Relaxed structures: HfTa2C3

Films of HfTa2C3 with (10-10) faces were cut to different thicknesses. Each has the bulk's composition, and bare surfaces. Indices refer to the conventional cell of the ordered crystal (P-3m1). On the cubic axes of the simpler crystal in which Hf and Ta aren't told apart, (10-10) is of the type {211}. The in-plane lattice was held at the bulk's, and all atoms relaxed.

The (10-10) surface of HfTa2C3 (P-3m1), 5.5 Å film, relaxed in PBEsol (GPAW):
12
Lattice="3.1799 0 0 0 7.7858 0 0 0 17.5863" pbc="T T F"
C 0 1.301 6.63
Ta 0 5.16 6.814
Hf 1.59 0.067 7.338
C 1.59 3.965 7.396
Ta 0 2.561 8.161
C 0 6.451 8.378
C 1.59 1.335 9.208
Ta 1.59 5.225 9.426
C 0 3.821 10.191
Hf 0 7.718 10.248
Ta 1.59 2.625 10.773
C 1.59 6.485 10.956

The (10-10) surface of HfTa2C3 (P-3m1), 8.3 Å film, relaxed in PBEsol (GPAW):
18
Lattice="3.1799 0 0 0 7.7858 0 0 0 20.3381" pbc="T T F"
C 0 1.341 6.649
Ta 0 5.145 6.768
Hf 1.59 0.102 7.337
C 1.59 3.97 7.425
Ta 0 2.57 8.21
C 0 6.413 8.323
C 1.59 1.326 9.214
Ta 1.59 5.177 9.382
Hf 0 0 10.169
C 0 3.893 10.169
Ta 1.59 2.609 10.956
C 1.59 6.46 11.124
C 0 1.373 12.015
Ta 0 5.216 12.128
C 1.59 3.816 12.913
Hf 1.59 7.684 13.002
Ta 0 2.641 13.57
C 0 6.444 13.689

The (10-10) surface of HfTa2C3 (P-3m1), 11.0 Å film, relaxed in PBEsol (GPAW):
24
Lattice="3.1799 0 0 0 7.7858 0 0 0 23.0899" pbc="T T F"
C 0 1.356 6.654
Ta 0 5.139 6.75
Hf 1.59 0.114 7.33
C 1.59 3.971 7.419
Ta 0 2.584 8.222
C 0 6.411 8.306
C 1.59 1.334 9.218
Ta 1.59 5.165 9.363
Hf 0 0.002 10.153
C 0 3.9 10.192
Ta 1.59 2.601 11.001
C 1.59 6.433 11.101
C 0 1.353 11.989
Ta 0 5.185 12.089
C 1.59 3.886 12.898
Hf 1.59 7.784 12.937
Ta 0 2.621 13.727
C 0 6.452 13.872
C 1.59 1.375 14.784
Ta 1.59 5.202 14.868
C 0 3.815 15.671
Hf 0 7.672 15.76
Ta 1.59 2.647 16.34
C 1.59 6.429 16.436
